Relaxed structures: ZnIn6GeN8

One point defect at a time was put into ZnIn6GeN8: N vacancy (site 2 of 4); N vacancy (site 3 of 4); N vacancy (site 4 of 4). The perfect cell has 32 atoms. Its lattice was held, and the atoms relaxed.

A neutral N vacancy (site 2 of 4) in ZnIn6GeN8 (P3m1), 32-atom cell, relaxed in PBE (VASP) (doubtful: the result may have an error that comes from the set-up or the analysis):
{"group": "P3m1", "cell": {"a": 6.996, "c": 11.313}, "sites": [["Ge", "1b", "1/3", "2/3", 0.2478], ["Ge", "1b", "1/3", "2/3", 0.7498], ["In", "3d", 0.0009, 0.5005, 0.9951], ["In", "3d", 0.0095, 0.5048, 0.4988], ["In", "3d", 0.3219, 0.1609, 0.7527], ["In", "3d", 0.3245, 0.1623, 0.2507], ["N", "1a", 0, 0, 0.1804], ["N", "1a", 0, 0, 0.6787], ["N", "1b", "1/3", "2/3", 0.9174], ["N", "3d", 0.0303, 0.5151, 0.1916], ["N", "3d", 0.0323, 0.5162, 0.6946], ["N", "3d", 0.3224, 0.1612, 0.9431], ["N", "3d", 0.3254, 0.1627, 0.443], ["Zn", "1a", 0, 0, 0.0006], ["Zn", "1a", 0, 0, 0.4995]]}

A neutral N vacancy (site 3 of 4) in ZnIn6GeN8 (P3m1), 32-atom cell, relaxed in PBE (VASP):
{"group": "P3m1", "cell": {"a": 6.996, "c": 11.313}, "sites": [["Ge", "1b", "1/3", "2/3", 0.2496], ["Ge", "1b", "1/3", "2/3", 0.7486], ["In", "3d", 0.0018, 0.5009, 0.4951], ["In", "3d", 0.0044, 0.5022, 0.9992], ["In", "3d", 0.3046, 0.1523, 0.2518], ["In", "3d", 0.3265, 0.1633, 0.7512], ["N", "1a", 0, 0, 0.6838], ["N", "1b", "1/3", "2/3", 0.4175], ["N", "1b", "1/3", "2/3", 0.917], ["N", "3d", 0.0323, 0.5161, 0.1946], ["N", "3d", 0.0323, 0.5162, 0.6929], ["N", "3d", 0.3217, 0.1609, 0.4436], ["N", "3d", 0.3246, 0.1623, 0.9456], ["Zn", "1a", 0, 0, 0.5034], ["Zn", "1a", 0, 0, 0.9782]]}

A neutral N vacancy (site 4 of 4) in ZnIn6GeN8 (P3m1), 32-atom cell, relaxed in PBE (VASP) (doubtful: the result may have an error that comes from the set-up or the analysis):
31
Lattice="6.9955 0 0 -3.4978 6.0583 0 0 0 11.3127" pbc="T T T"
In 0 2.047 0.021
Zn 3.498 2.016 0.017
N 3.498 2.051 2.059
N -1.903 5.157 2.171
N 1.903 5.157 2.171
In -1.744 3.043 2.826
In 1.744 3.043 2.826
Ge 3.498 6.047 2.779
In 3.498 0.069 2.864
N 3.498 6.023 4.705
N 3.498 0.038 5.025
N 1.799 2.974 4.991
N 5.197 2.974 4.991
In 0 1.976 5.615
Zn 3.498 1.997 5.638
In -1.759 5.033 5.618
In 1.759 5.033 5.618
N 3.498 2.023 7.681
N 0 1.818 7.838
N -1.921 5.14 7.85
N 1.921 5.14 7.85
Ge 0 0.002 8.48
In 3.498 0.062 8.504
In 1.8 2.989 8.514
In 5.195 2.989 8.514
N 0 0.03 10.392
N 3.498 0.068 10.663
N 1.807 2.999 10.684
N 5.189 2.999 10.684
In -1.756 5.068 11.273
In 1.756 5.068 11.273
